Relaxed structures: Cu2ZnGeS2Te2

In Cu2ZnGeS2Te2, one Ge atom in 4 was replaced by Al, Ga or In. All runs used one cell of 32 atoms, in which the atoms and the lattice relaxed.

Cu2ZnGeS2Te2 (Fmm2), relaxed in r2SCAN+D3(BJ):
{"group": "Fmm2", "cell": {"a": 7.872, "b": 8.047, "c": 11.226}, "sites": [["Cu", "8b", 0.25, 0.25, 0.4993], ["Ge", "4a", 0, 0, 0.2828], ["S", "8d", 0.2387, 0, 0.4037], ["Te", "8c", 0, 0.2478, 0.6437], ["Zn", "4a", 0, 0, 0.7925]]}

Cu2ZnGeS2Te2 (Fmm2), relaxed in HSE06:
{"group": "Fmm2", "cell": {"a": 7.921, "b": 8.159, "c": 11.381}, "sites": [["Cu", "8b", 0.25, 0.25, 0.4998], ["Ge", "4a", 0, 0, 0.283], ["S", "8d", 0.2352, 0, 0.4018], ["Te", "8c", 0, 0.2492, 0.1461], ["Zn", "4a", 0, 0, 0.7906]]}

Al substituting for Ge in Cu2ZnGeS2Te2 (Fmm2), 1 in 4, relaxed in r2SCAN:
{"group": "Imm2", "cell": {"a": 8.107, "b": 15.57, "c": 11.435}, "sites": [["Al", "2a", 0, 0, 0.2098], ["Cu", "8e", 0.2489, 0.3744, 0.5014], ["Cu", "8e", 0.2493, 0.3761, 0.0009], ["Ge", "2b", 0, 0.5, 0.2172], ["Ge", "4d", 0, 0.2504, 0.7173], ["S", "4d", 0, 0.1211, 0.0959], ["S", "4d", 0, 0.1306, 0.5961], ["S", "4d", 0, 0.3699, 0.5971], ["S", "4d", 0, 0.3801, 0.098], ["Te", "4c", 0.2465, 0, 0.3537], ["Te", "4c", 0.2479, 0, 0.8562], ["Te", "8e", 0.2474, 0.2493, 0.3553], ["Zn", "2a", 0, 0, 0.7081], ["Zn", "2b", 0, 0.5, 0.7163], ["Zn", "4d", 0, 0.2483, 0.207]]}

Al substituting for Ge in Cu2ZnGeS2Te2 (Fmm2), 1 in 4, relaxed in PBEsol:
{"group": "Imm2", "cell": {"a": 8.037, "b": 15.431, "c": 11.372}, "sites": [["Al", "2a", 0, 0, 0.2099], ["Cu", "8e", 0.2488, 0.3744, 0.5022], ["Cu", "8e", 0.2492, 0.3762, 0.002], ["Ge", "2b", 0, 0.5, 0.2177], ["Ge", "4d", 0, 0.2504, 0.7175], ["S", "4d", 0, 0.1219, 0.0943], ["S", "4d", 0, 0.1297, 0.594], ["S", "4d", 0, 0.3712, 0.5954], ["S", "4d", 0, 0.3791, 0.0963], ["Te", "4c", 0.2458, 0, 0.8573], ["Te", "4c", 0.2479, 0, 0.3545], ["Te", "8e", 0.2454, 0.2492, 0.3566], ["Zn", "2a", 0, 0, 0.7067], ["Zn", "2b", 0, 0.5, 0.7147], ["Zn", "4d", 0, 0.2487, 0.2065]]}

Al substituting for Ge in Cu2ZnGeS2Te2 (Fmm2), 1 in 4, relaxed in HSE06:
{"group": "Imm2", "cell": {"a": 8.167, "b": 15.518, "c": 11.562}, "sites": [["Al", "2a", 0, 0, 0.2096], ["Cu", "8e", 0.2489, 0.3767, 0.0014], ["Cu", "8e", 0.2494, 0.3738, 0.5017], ["Ge", "2b", 0, 0.5, 0.2178], ["Ge", "4d", 0, 0.2505, 0.7175], ["S", "4d", 0, 0.1204, 0.096], ["S", "4d", 0, 0.1319, 0.5984], ["S", "4d", 0, 0.3685, 0.5991], ["S", "4d", 0, 0.3815, 0.1002], ["Te", "4c", 0.2446, 0, 0.3517], ["Te", "4c", 0.2494, 0.5, 0.3539], ["Te", "8e", 0.2494, 0.2489, 0.3523], ["Zn", "2a", 0, 0, 0.7095], ["Zn", "2b", 0, 0.5, 0.718], ["Zn", "4d", 0, 0.2477, 0.2069]]}

Ga substituting for Ge in Cu2ZnGeS2Te2 (Fmm2), 1 in 4, relaxed in r2SCAN:
{"group": "Imm2", "cell": {"a": 8.105, "b": 15.578, "c": 11.438}, "sites": [["Cu", "8e", 0.2494, 0.3759, 0.001], ["Cu", "8e", 0.2497, 0.3741, 0.5011], ["Ga", "2a", 0, 0, 0.2147], ["Ge", "2b", 0, 0.5, 0.2173], ["Ge", "4d", 0, 0.2506, 0.7173], ["S", "4d", 0, 0.1213, 0.095], ["S", "4d", 0, 0.1307, 0.5963], ["S", "4d", 0, 0.3698, 0.5964], ["S", "4d", 0, 0.38, 0.0981], ["Te", "4c", 0.248, 0, 0.8565], ["Te", "4c", 0.2496, 0, 0.355], ["Te", "8e", 0.247, 0.2492, 0.3549], ["Zn", "2a", 0, 0, 0.7085], ["Zn", "2b", 0, 0.5, 0.7143], ["Zn", "4d", 0, 0.2477, 0.206]]}

Ga substituting for Ge in Cu2ZnGeS2Te2 (Fmm2), 1 in 4, relaxed in PBEsol:
{"group": "Imm2", "cell": {"a": 8.036, "b": 15.433, "c": 11.379}, "sites": [["Cu", "8e", 0.2494, 0.376, 0.0022], ["Cu", "8e", 0.2497, 0.3741, 0.5019], ["Ga", "2a", 0, 0, 0.2152], ["Ge", "2b", 0, 0.5, 0.2177], ["Ge", "4d", 0, 0.2506, 0.7175], ["S", "4d", 0, 0.1217, 0.0937], ["S", "4d", 0, 0.1297, 0.5943], ["S", "4d", 0, 0.371, 0.5946], ["S", "4d", 0, 0.379, 0.0963], ["Te", "4c", 0.2458, 0, 0.8575], ["Te", "4c", 0.2488, 0.5, 0.8558], ["Te", "8e", 0.245, 0.2491, 0.3562], ["Zn", "2a", 0, 0, 0.7072], ["Zn", "2b", 0, 0.5, 0.7125], ["Zn", "4d", 0, 0.248, 0.2055]]}

Ga substituting for Ge in Cu2ZnGeS2Te2 (Fmm2), 1 in 4, relaxed in HSE06:
{"group": "Imm2", "cell": {"a": 8.166, "b": 15.523, "c": 11.563}, "sites": [["Cu", "8e", 0.2491, 0.3763, 0.0016], ["Cu", "8e", 0.2499, 0.1266, 0.0014], ["Ga", "2a", 0, 0, 0.2141], ["Ge", "2b", 0, 0.5, 0.2179], ["Ge", "4d", 0, 0.2507, 0.7175], ["S", "4d", 0, 0.1208, 0.0952], ["S", "4d", 0, 0.1322, 0.5986], ["S", "4d", 0, 0.3684, 0.5984], ["S", "4d", 0, 0.3816, 0.1002], ["Te", "4c", 0.2478, 0, 0.3531], ["Te", "4c", 0.2494, 0.5, 0.3541], ["Te", "8e", 0.249, 0.2488, 0.352], ["Zn", "2a", 0, 0, 0.7098], ["Zn", "2b", 0, 0.5, 0.7161], ["Zn", "4d", 0, 0.2474, 0.206]]}

In substituting for Ge in Cu2ZnGeS2Te2 (Fmm2), 1 in 4, relaxed in r2SCAN:
{"group": "Imm2", "cell": {"a": 8.136, "b": 15.671, "c": 11.503}, "sites": [["Cu", "8e", 0.2458, 0.3721, 0.497], ["Cu", "8e", 0.2491, 0.3743, 0.0046], ["Ge", "2b", 0, 0.5, 0.219], ["Ge", "4d", 0, 0.2516, 0.7176], ["In", "2a", 0, 0, 0.2125], ["S", "4d", 0, 0.1296, 0.0853], ["S", "4d", 0, 0.1314, 0.5983], ["S", "4d", 0, 0.3704, 0.5965], ["S", "4d", 0, 0.3804, 0.1011], ["Te", "4c", 0.2406, 0.5, 0.8633], ["Te", "4c", 0.2481, 0, 0.8572], ["Te", "8e", 0.2456, 0.247, 0.3534], ["Zn", "2a", 0, 0, 0.7098], ["Zn", "2b", 0, 0.5, 0.7152], ["Zn", "4d", 0, 0.2488, 0.2049]]}

In substituting for Ge in Cu2ZnGeS2Te2 (Fmm2), 1 in 4, relaxed in PBEsol:
{"group": "Imm2", "cell": {"a": 8.064, "b": 15.527, "c": 11.44}, "sites": [["Cu", "8e", 0.2459, 0.3721, 0.4976], ["Cu", "8e", 0.249, 0.3745, 0.0058], ["Ge", "2b", 0, 0.5, 0.2195], ["Ge", "4d", 0, 0.2517, 0.7178], ["In", "2a", 0, 0, 0.2132], ["S", "4d", 0, 0.1296, 0.0839], ["S", "4d", 0, 0.1303, 0.5963], ["S", "4d", 0, 0.3716, 0.5944], ["S", "4d", 0, 0.3793, 0.0996], ["Te", "4c", 0.2387, 0.5, 0.864], ["Te", "4c", 0.2458, 0, 0.8582], ["Te", "8e", 0.2437, 0.2467, 0.3548], ["Zn", "2a", 0, 0, 0.7082], ["Zn", "2b", 0, 0.5, 0.7129], ["Zn", "4d", 0, 0.2487, 0.2046]]}

In substituting for Ge in Cu2ZnGeS2Te2 (Fmm2), 1 in 4, relaxed in r2SCAN+D3(BJ):
{"group": "Imm2", "cell": {"a": 8.091, "b": 15.545, "c": 11.448}, "sites": [["Cu", "8e", 0.2454, 0.3722, 0.4973], ["Cu", "8e", 0.2491, 0.3741, 0.0051], ["Ge", "2b", 0, 0.5, 0.2192], ["Ge", "4d", 0, 0.2517, 0.718], ["In", "2a", 0, 0, 0.2126], ["S", "4d", 0, 0.1296, 0.0847], ["S", "4d", 0, 0.1314, 0.5981], ["S", "4d", 0, 0.3707, 0.5964], ["S", "4d", 0, 0.3804, 0.1008], ["Te", "4c", 0.2404, 0.5, 0.8633], ["Te", "4c", 0.2476, 0, 0.857], ["Te", "8e", 0.245, 0.2471, 0.3533], ["Zn", "2a", 0, 0, 0.7091], ["Zn", "2b", 0, 0.5, 0.7148], ["Zn", "4d", 0, 0.2489, 0.2046]]}

In substituting for Ge in Cu2ZnGeS2Te2 (Fmm2), 1 in 4, relaxed in HSE06:
{"group": "Imm2", "cell": {"a": 8.197, "b": 15.611, "c": 11.629}, "sites": [["Cu", "8e", 0.2464, 0.3714, 0.4974], ["Cu", "8e", 0.2489, 0.3745, 0.005], ["Ge", "2b", 0, 0.5, 0.2196], ["Ge", "4d", 0, 0.2518, 0.7179], ["In", "2a", 0, 0, 0.2128], ["S", "4d", 0, 0.1287, 0.086], ["S", "4d", 0, 0.1329, 0.6006], ["S", "4d", 0, 0.3689, 0.5986], ["S", "4d", 0, 0.3821, 0.1028], ["Te", "4c", 0.2422, 0.5, 0.8612], ["Te", "4c", 0.2492, 0.5, 0.3549], ["Te", "8e", 0.2477, 0.2467, 0.3503], ["Zn", "2a", 0, 0, 0.7114], ["Zn", "2b", 0, 0.5, 0.7167], ["Zn", "4d", 0, 0.2486, 0.2045]]}
